Relaxed structures from a DFT study of C on Mo's site in MoSe2 (P63/mmc)

They can include metastable forms and reference structures, such as a clean host or a free molecule. Learned potentials proposed many of the starting structures, and made any amorphous part.

A periodic cell (CMo17Se36, charge -2), relaxed in DD-RSH-CAM:
54
Lattice="9.916 0 0 4.958 8.5875 0 0 0 13.0926" pbc="T T T"
Se 9.925 3.887 1.49
Se 11.61 6.741 1.639
Se 4.986 0.957 1.683
Se 3.358 3.807 1.684
Se 6.592 3.816 1.68
Se 4.986 6.721 1.731
Se 8.258 6.754 1.655
Se 1.55 1.072 1.891
Se 8.4 1.083 1.91
C 9.934 2.205 2.518
Mo 8.27 4.794 3.214
Mo 11.59 4.789 3.221
Mo 4.973 4.788 3.326
Mo 9.939 7.625 3.316
Mo 3.385 1.917 3.366
Mo 6.556 1.94 3.372
Mo 6.66 7.612 3.382
Mo 13.209 7.596 3.373
Se 9.936 3.196 4.281
Se 3.286 3.837 4.942
Se 6.668 3.858 4.949
Se 8.346 6.601 4.948
Se 1.788 0.886 5.049
Se 4.98 0.925 4.999
Se 11.544 6.612 4.96
Se 4.982 6.689 4.977
Se 8.157 0.882 5.058
Se 3.305 1.905 8.175
Se 6.613 1.906 8.175
Se 9.916 1.908 8.177
Se 4.958 4.764 8.184
Se 8.266 4.762 8.188
Se 11.564 4.761 8.186
Se 6.612 7.625 8.177
Se 9.915 7.627 8.182
Se 13.221 7.63 8.174
Mo 1.658 0.951 9.813
Mo 4.962 0.955 9.817
Mo 8.265 0.953 9.814
Mo 3.309 3.812 9.824
Mo 6.613 3.812 9.826
Mo 9.919 3.814 9.832
Mo 4.96 6.679 9.825
Mo 8.266 6.678 9.824
Mo 11.575 6.679 9.82
Se 3.304 1.897 11.46
Se 6.611 1.897 11.461
Se 9.916 1.895 11.458
Se 4.957 4.766 11.464
Se 8.258 4.768 11.463
Se 11.575 4.769 11.461
Se 6.609 7.634 11.461
Se 9.919 7.632 11.459
Se 13.221 7.634 11.46

A periodic cell (CMo17Se36, charge +2), relaxed in DD-RSH-CAM with forces of up to 0.11 eV/Å left:
54
Lattice="9.916 0 0 4.958 8.5875 0 0 0 13.0926" pbc="T T T"
Se 1.699 0.876 1.545
Se 3.273 3.83 1.526
Se 8.268 6.715 1.515
Se 5.053 0.992 1.605
Se 6.589 3.805 1.564
Se 9.851 3.96 1.555
Se 4.908 6.717 1.558
Se 11.613 6.803 1.589
Se 8.889 1.347 2.366
Mo 3.289 1.898 3.131
Mo 11.521 4.823 3.126
Mo 4.915 4.782 3.194
Mo 8.166 4.834 3.18
Mo 6.589 7.558 3.173
Mo 9.906 7.66 3.212
Mo 6.585 1.997 3.327
Mo 13.248 7.617 3.307
C 9.692 1.805 4.154
Se 1.492 0.952 4.723
Se 9.816 3.723 4.723
Se 3.217 3.808 4.766
Se 4.872 0.971 4.87
Se 6.538 3.894 4.889
Se 4.949 6.633 4.884
Se 11.512 6.649 4.875
Se 8.252 6.706 4.862
Se 8.185 0.936 5.095
Se 3.315 1.911 8.207
Se 6.613 1.913 8.206
Se 9.927 1.912 8.203
Se 4.965 4.769 8.211
Se 8.274 4.776 8.207
Se 11.577 4.767 8.204
Se 6.62 7.631 8.206
Se 9.921 7.633 8.209
Se 13.235 7.629 8.204
Mo 1.667 0.958 9.839
Mo 4.97 0.963 9.842
Mo 8.277 0.962 9.829
Mo 3.316 3.82 9.845
Mo 6.627 3.823 9.842
Mo 9.927 3.824 9.841
Mo 4.973 6.687 9.846
Mo 8.275 6.685 9.848
Mo 11.583 6.683 9.839
Se 3.31 1.903 11.476
Se 6.625 1.909 11.468
Se 9.919 1.908 11.466
Se 4.964 4.772 11.469
Se 8.273 4.771 11.475
Se 11.573 4.774 11.472
Se 6.62 7.644 11.476
Se 9.928 7.636 11.468
Se 13.226 7.64 11.463

A periodic cell (CMo17Se36), relaxed in DD-RSH-CAM:
54
Lattice="9.916 0 0 4.958 8.5875 0 0 0 13.0926" pbc="T T T"
Se 9.881 3.879 1.515
Se 4.932 0.936 1.641
Se 6.567 3.827 1.624
Se 3.41 3.851 1.605
Se 8.228 6.749 1.646
Se 11.577 6.695 1.618
Se 8.219 0.948 1.714
Se 4.987 6.8 1.729
Se 1.496 1.129 1.873
C 10.758 2.714 2.806
Mo 8.216 4.746 3.212
Mo 11.605 4.749 3.185
Mo 6.547 1.932 3.282
Mo 3.361 1.954 3.322
Mo 4.971 4.832 3.296
Mo 9.92 7.6 3.291
Mo 13.137 7.643 3.311
Mo 6.663 7.674 3.407
Se 9.909 3.249 4.442
Se 4.986 0.939 4.94
Se 6.623 3.827 4.912
Se 3.314 3.852 4.926
Se 8.33 6.589 4.936
Se 11.535 6.579 4.923
Se 1.832 0.892 5.042
Se 8.143 0.907 4.962
Se 4.955 6.737 4.963
Se 3.306 1.904 8.191
Se 6.607 1.903 8.189
Se 9.911 1.903 8.187
Se 4.957 4.764 8.194
Se 8.264 4.758 8.196
Se 11.563 4.759 8.193
Se 6.61 7.624 8.189
Se 9.914 7.625 8.192
Se 13.215 7.627 8.186
Mo 8.261 0.95 9.824
Mo 1.655 0.951 9.82
Mo 4.961 0.952 9.829
Mo 3.307 3.813 9.829
Mo 6.612 3.811 9.832
Mo 9.919 3.81 9.834
Mo 4.957 6.68 9.826
Mo 8.265 6.675 9.829
Mo 11.572 6.675 9.827
Se 3.3 1.898 11.464
Se 6.61 1.897 11.468
Se 9.912 1.893 11.461
Se 4.955 4.769 11.463
Se 8.261 4.763 11.467
Se 11.571 4.764 11.465
Se 6.606 7.631 11.461
Se 9.915 7.626 11.464
Se 13.217 7.63 11.466
